Relaxed structures: CuAlO2

In CuAlO2, one Al atom in 18 was replaced by Ti, In or Tl. All runs used one cell of 72 atoms, in which the atoms and the lattice relaxed.

CuAlO2 (P63/mmc), relaxed in r2SCAN+rVV10:
{"group": "P6_3/mmc", "cell": {"a": 2.836, "c": 11.28}, "sites": [["Al", "2a", 0, 0, 0], ["Cu", "2d", "1/3", "2/3", 0.75], ["O", "4f", "1/3", "2/3", 0.5854]]}

CuAlO2 (P63/mmc), relaxed in HISS:
{"group": "P6_3/mmc", "cell": {"a": 2.845, "c": 11.243}, "sites": [["Al", "2a", 0, 0, 0], ["Cu", "2c", "1/3", "2/3", 0.25], ["O", "4f", "1/3", "2/3", 0.0852]]}

Ti substituting for Al in CuAlO2 (P63/mmc), 1 in 18, spin-polarized, relaxed in r2SCAN:
{"group": "P-3m1", "cell": {"a": 8.578, "c": 11.301}, "sites": [["Al", "1b", 0, 0, 0.5], ["Al", "2d", "1/3", "2/3", 0.4997], ["Al", "2d", "1/3", "2/3", 0.9993], ["Al", "6g", 0, 0.3362, 0], ["Al", "6h", 0, 0.3334, 0.5], ["Cu", "6i", 0.1114, 0.5557, 0.2498], ["Cu", "6i", 0.1134, 0.2268, 0.251], ["Cu", "6i", 0.2224, 0.4448, 0.7495], ["O", "6i", 0.111, 0.5555, 0.4148], ["O", "6i", 0.1111, 0.2221, 0.4153], ["O", "6i", 0.1116, 0.5558, 0.0847], ["O", "6i", 0.1183, 0.2367, 0.0874], ["O", "6i", 0.2223, 0.4446, 0.5848], ["O", "6i", 0.2224, 0.4447, 0.9139], ["Ti", "1a", 0, 0, 0]]}

Ti substituting for Al in CuAlO2 (P63/mmc), 1 in 18, spin-polarized, relaxed in PBEsol:
{"group": "P-3m1", "cell": {"a": 8.588, "c": 11.275}, "sites": [["Al", "1b", 0, 0, 0.5], ["Al", "2d", "1/3", "2/3", 0.4998], ["Al", "2d", "1/3", "2/3", 0.9992], ["Al", "6g", 0, 0.3364, 0], ["Al", "6h", 0, 0.3334, 0.5], ["Cu", "6i", 0.1118, 0.5559, 0.25], ["Cu", "6i", 0.1136, 0.2273, 0.2507], ["Cu", "6i", 0.2224, 0.4449, 0.7495], ["O", "6i", 0.111, 0.5555, 0.4145], ["O", "6i", 0.111, 0.2221, 0.4148], ["O", "6i", 0.1117, 0.5558, 0.0852], ["O", "6i", 0.1175, 0.235, 0.0872], ["O", "6i", 0.2223, 0.4445, 0.5853], ["O", "6i", 0.2223, 0.4447, 0.9136], ["Ti", "1a", 0, 0, 0]]}

Ti substituting for Al in CuAlO2 (P63/mmc), 1 in 18, spin-polarized, relaxed in r2SCAN+rVV10:
{"group": "P-3m1", "cell": {"a": 8.551, "c": 11.285}, "sites": [["Al", "1b", 0, 0, 0.5], ["Al", "2d", "1/3", "2/3", 0.4997], ["Al", "2d", "1/3", "2/3", 0.9993], ["Al", "6g", 0, 0.3361, 0], ["Al", "6h", 0, 0.3334, 0.5], ["Cu", "6i", 0.1114, 0.5557, 0.2498], ["Cu", "6i", 0.1133, 0.2265, 0.251], ["Cu", "6i", 0.2224, 0.4448, 0.7495], ["O", "6i", 0.111, 0.5555, 0.4146], ["O", "6i", 0.1111, 0.2221, 0.4151], ["O", "6i", 0.1116, 0.5558, 0.0849], ["O", "6i", 0.1184, 0.2367, 0.0876], ["O", "6i", 0.2223, 0.4446, 0.5849], ["O", "6i", 0.2224, 0.4447, 0.9138], ["Ti", "1a", 0, 0, 0]]}

Ti substituting for Al in CuAlO2 (P63/mmc), 1 in 18, spin-polarized, relaxed in HSE06:
{"group": "P-3m1", "cell": {"a": 8.613, "c": 11.289}, "sites": [["Al", "1b", 0, 0, 0.5], ["Al", "2d", "1/3", "2/3", 0.4995], ["Al", "2d", "1/3", "2/3", 0.9988], ["Al", "6g", 0, 0.3368, 0], ["Al", "6h", 0, 0.3334, 0.5], ["Cu", "6i", 0.1114, 0.5557, 0.2498], ["Cu", "6i", 0.1131, 0.2261, 0.2507], ["Cu", "6i", 0.2225, 0.445, 0.7492], ["O", "6i", 0.1109, 0.5555, 0.4149], ["O", "6i", 0.111, 0.2221, 0.4153], ["O", "6i", 0.1118, 0.5559, 0.0844], ["O", "6i", 0.1183, 0.2367, 0.0865], ["O", "6i", 0.2223, 0.4446, 0.5844], ["O", "6i", 0.2225, 0.4451, 0.9137], ["Ti", "1a", 0, 0, 0]]}

Ti substituting for Al in CuAlO2 (P63/mmc), 1 in 18, spin-polarized, relaxed in HISS:
{"group": "P-3m1", "cell": {"a": 8.586, "c": 11.244}, "sites": [["Al", "1b", 0, 0, 0.5], ["Al", "2d", "1/3", "2/3", 0.4995], ["Al", "2d", "1/3", "2/3", 0.9988], ["Al", "6g", 0, 0.3369, 0], ["Al", "6h", 0, 0.3334, 0.5], ["Cu", "6i", 0.1114, 0.5557, 0.2498], ["Cu", "6i", 0.1132, 0.2264, 0.2508], ["Cu", "6i", 0.2225, 0.445, 0.7492], ["O", "6i", 0.1109, 0.5555, 0.4148], ["O", "6i", 0.111, 0.2221, 0.4153], ["O", "6i", 0.1118, 0.5559, 0.0845], ["O", "6i", 0.1184, 0.2369, 0.0866], ["O", "6i", 0.2223, 0.4446, 0.5845], ["O", "6i", 0.2226, 0.4451, 0.9136], ["Ti", "1a", 0, 0, 0]]}

In substituting for Al in CuAlO2 (P63/mmc), 1 in 18, relaxed in r2SCAN:
{"group": "P-3m1", "cell": {"a": 8.618, "c": 11.309}, "sites": [["Al", "1b", 0, 0, 0.5], ["Al", "2d", "1/3", "2/3", 0.4996], ["Al", "2d", "1/3", "2/3", 0.9986], ["Al", "6g", 0, 0.3386, 0], ["Al", "6h", 0, 0.3336, 0.5], ["Cu", "6i", 0.1117, 0.5559, 0.2498], ["Cu", "6i", 0.1163, 0.2327, 0.2524], ["Cu", "6i", 0.2228, 0.4456, 0.749], ["In", "1a", 0, 0, 0], ["O", "6i", 0.111, 0.5555, 0.4149], ["O", "6i", 0.1111, 0.2223, 0.4159], ["O", "6i", 0.1122, 0.5561, 0.0843], ["O", "6i", 0.1235, 0.247, 0.0893], ["O", "6i", 0.2224, 0.4447, 0.5844], ["O", "6i", 0.2225, 0.4451, 0.9132]]}

In substituting for Al in CuAlO2 (P63/mmc), 1 in 18, relaxed in PBEsol:
{"group": "P-3m1", "cell": {"a": 8.631, "c": 11.281}, "sites": [["Al", "1b", 0, 0, 0.5], ["Al", "2d", "1/3", "2/3", 0.4996], ["Al", "2d", "1/3", "2/3", 0.9987], ["Al", "6g", 0, 0.3385, 0], ["Al", "6h", 0, 0.3336, 0.5], ["Cu", "6i", 0.1117, 0.5559, 0.2499], ["Cu", "6i", 0.1165, 0.233, 0.2525], ["Cu", "6i", 0.2229, 0.4458, 0.749], ["In", "1a", 0, 0, 0], ["O", "6i", 0.111, 0.5555, 0.4145], ["O", "6i", 0.1111, 0.2222, 0.4155], ["O", "6i", 0.1122, 0.5561, 0.0849], ["O", "6i", 0.1236, 0.2472, 0.0898], ["O", "6i", 0.2224, 0.4448, 0.5849], ["O", "6i", 0.2225, 0.445, 0.9128]]}

In substituting for Al in CuAlO2 (P63/mmc), 1 in 18, relaxed in r2SCAN+rVV10:
{"group": "P-3m1", "cell": {"a": 8.59, "c": 11.293}, "sites": [["Al", "1b", 0, 0, 0.5], ["Al", "2d", "1/3", "2/3", 0.4996], ["Al", "2d", "1/3", "2/3", 0.9986], ["Al", "6g", 0, 0.3386, 0], ["Al", "6h", 0, 0.3336, 0.5], ["Cu", "6i", 0.1117, 0.5558, 0.2498], ["Cu", "6i", 0.1161, 0.2323, 0.2524], ["Cu", "6i", 0.2228, 0.4456, 0.749], ["In", "1a", 0, 0, 0], ["O", "6i", 0.111, 0.5555, 0.4148], ["O", "6i", 0.1111, 0.2222, 0.4158], ["O", "6i", 0.1122, 0.5561, 0.0845], ["O", "6i", 0.1235, 0.2471, 0.0895], ["O", "6i", 0.2224, 0.4447, 0.5846], ["O", "6i", 0.2225, 0.445, 0.9131]]}

In substituting for Al in CuAlO2 (P63/mmc), 1 in 18, relaxed in HSE06:
{"group": "P-3m1", "cell": {"a": 8.647, "c": 11.301}, "sites": [["Al", "1b", 0, 0, 0.5], ["Al", "2d", "1/3", "2/3", 0.4995], ["Al", "2d", "1/3", "2/3", 0.9984], ["Al", "6g", 0, 0.3386, 0], ["Al", "6h", 0, 0.3336, 0.5], ["Cu", "6i", 0.1116, 0.5558, 0.2497], ["Cu", "6i", 0.1157, 0.2315, 0.2524], ["Cu", "6i", 0.2227, 0.4455, 0.7489], ["In", "1a", 0, 0, 0], ["O", "6i", 0.1109, 0.5555, 0.415], ["O", "6i", 0.1111, 0.2222, 0.4161], ["O", "6i", 0.1122, 0.5561, 0.0841], ["O", "6i", 0.1232, 0.2464, 0.089], ["O", "6i", 0.2224, 0.4448, 0.5842], ["O", "6i", 0.2226, 0.4451, 0.9132]]}

In substituting for Al in CuAlO2 (P63/mmc), 1 in 18, relaxed in HISS:
{"group": "P-3m1", "cell": {"a": 8.617, "c": 11.256}, "sites": [["Al", "1b", 0, 0, 0.5], ["Al", "2d", "1/3", "2/3", 0.4995], ["Al", "2d", "1/3", "2/3", 0.9984], ["Al", "6g", 0, 0.3386, 0], ["Al", "6h", 0, 0.3336, 0.5], ["Cu", "6i", 0.1116, 0.5558, 0.2496], ["Cu", "6i", 0.1157, 0.2315, 0.2523], ["Cu", "6i", 0.2227, 0.4455, 0.7489], ["In", "1a", 0, 0, 0], ["O", "6i", 0.1109, 0.5554, 0.4149], ["O", "6i", 0.1111, 0.2222, 0.416], ["O", "6i", 0.1121, 0.5561, 0.0841], ["O", "6i", 0.1229, 0.2458, 0.0889], ["O", "6i", 0.2224, 0.4448, 0.5842], ["O", "6i", 0.2226, 0.4452, 0.9132]]}

Tl substituting for Al in CuAlO2 (P63/mmc), 1 in 18, relaxed in r2SCAN:
{"group": "P-3m1", "cell": {"a": 8.645, "c": 11.313}, "sites": [["Al", "1b", 0, 0, 0.5], ["Al", "2d", "1/3", "2/3", 0.4995], ["Al", "2d", "1/3", "2/3", 0.9982], ["Al", "6g", 0, 0.34, 0], ["Al", "6h", 0, 0.3337, 0.5], ["Cu", "6i", 0.1119, 0.556, 0.2497], ["Cu", "6i", 0.1182, 0.2364, 0.2533], ["Cu", "6i", 0.223, 0.4459, 0.7487], ["O", "6i", 0.1109, 0.5555, 0.415], ["O", "6i", 0.1111, 0.2223, 0.4163], ["O", "6i", 0.1125, 0.5562, 0.0839], ["O", "6i", 0.1279, 0.2558, 0.0911], ["O", "6i", 0.2224, 0.4449, 0.5841], ["O", "6i", 0.2225, 0.445, 0.9127], ["Tl", "1a", 0, 0, 0]]}

Tl substituting for Al in CuAlO2 (P63/mmc), 1 in 18, relaxed in PBEsol:
{"group": "P-3m1", "cell": {"a": 8.658, "c": 11.285}, "sites": [["Al", "1b", 0, 0, 0.5], ["Al", "2d", "1/3", "2/3", 0.4995], ["Al", "2d", "1/3", "2/3", 0.9983], ["Al", "6g", 0, 0.3398, 0], ["Al", "6h", 0, 0.3337, 0.5], ["Cu", "6i", 0.1119, 0.556, 0.2498], ["Cu", "6i", 0.1185, 0.237, 0.2534], ["Cu", "6i", 0.2231, 0.4461, 0.7487], ["O", "6i", 0.1109, 0.5555, 0.4146], ["O", "6i", 0.1111, 0.2223, 0.416], ["O", "6i", 0.1125, 0.5562, 0.0845], ["O", "6i", 0.128, 0.2561, 0.0917], ["O", "6i", 0.2224, 0.4449, 0.5846], ["O", "6i", 0.2225, 0.4449, 0.9124], ["Tl", "1a", 0, 0, 0]]}

Tl substituting for Al in CuAlO2 (P63/mmc), 1 in 18, relaxed in r2SCAN+rVV10:
{"group": "P-3m1", "cell": {"a": 8.617, "c": 11.298}, "sites": [["Al", "1b", 0, 0, 0.5], ["Al", "2d", "1/3", "2/3", 0.4994], ["Al", "2d", "1/3", "2/3", 0.9983], ["Al", "6g", 0, 0.3399, 0], ["Al", "6h", 0, 0.3337, 0.5], ["Cu", "6i", 0.1119, 0.5559, 0.2497], ["Cu", "6i", 0.1179, 0.2357, 0.2533], ["Cu", "6i", 0.2229, 0.4458, 0.7487], ["O", "6i", 0.1109, 0.5555, 0.4148], ["O", "6i", 0.1111, 0.2222, 0.4162], ["O", "6i", 0.1125, 0.5562, 0.0841], ["O", "6i", 0.1279, 0.2559, 0.0913], ["O", "6i", 0.2224, 0.4448, 0.5843], ["O", "6i", 0.2225, 0.4449, 0.9126], ["Tl", "1a", 0, 0, 0]]}

Tl substituting for Al in CuAlO2 (P63/mmc), 1 in 18, relaxed in HSE06:
{"group": "P-3m1", "cell": {"a": 8.672, "c": 11.306}, "sites": [["Al", "1b", 0, 0, 0.5], ["Al", "2d", "1/3", "2/3", 0.4993], ["Al", "2d", "1/3", "2/3", 0.9979], ["Al", "6g", 0, 0.34, 0], ["Al", "6h", 0, 0.3336, 0.5], ["Cu", "6i", 0.1117, 0.5559, 0.2495], ["Cu", "6i", 0.1171, 0.2342, 0.2532], ["Cu", "6i", 0.2228, 0.4457, 0.7486], ["O", "6i", 0.1108, 0.5554, 0.415], ["O", "6i", 0.1111, 0.2222, 0.4165], ["O", "6i", 0.1125, 0.5562, 0.0837], ["O", "6i", 0.1272, 0.2544, 0.0905], ["O", "6i", 0.2224, 0.4449, 0.5839], ["O", "6i", 0.2226, 0.4451, 0.9128], ["Tl", "1a", 0, 0, 0]]}

Tl substituting for Al in CuAlO2 (P63/mmc), 1 in 18, relaxed in HISS:
{"group": "P-3m1", "cell": {"a": 8.642, "c": 11.263}, "sites": [["Al", "1b", 0, 0, 0.5], ["Al", "2d", "1/3", "2/3", 0.4992], ["Al", "2d", "1/3", "2/3", 0.998], ["Al", "6g", 0, 0.34, 0], ["Al", "6h", 0, 0.3336, 0.5], ["Cu", "6i", 0.1115, 0.5557, 0.2495], ["Cu", "6i", 0.1167, 0.2334, 0.2531], ["Cu", "6i", 0.2227, 0.4454, 0.7485], ["O", "6i", 0.1108, 0.5554, 0.4149], ["O", "6i", 0.1111, 0.2222, 0.4163], ["O", "6i", 0.1124, 0.5562, 0.0838], ["O", "6i", 0.1268, 0.2535, 0.0904], ["O", "6i", 0.2224, 0.4449, 0.5839], ["O", "6i", 0.2226, 0.4452, 0.9127], ["Tl", "1a", 0, 0, 0]]}
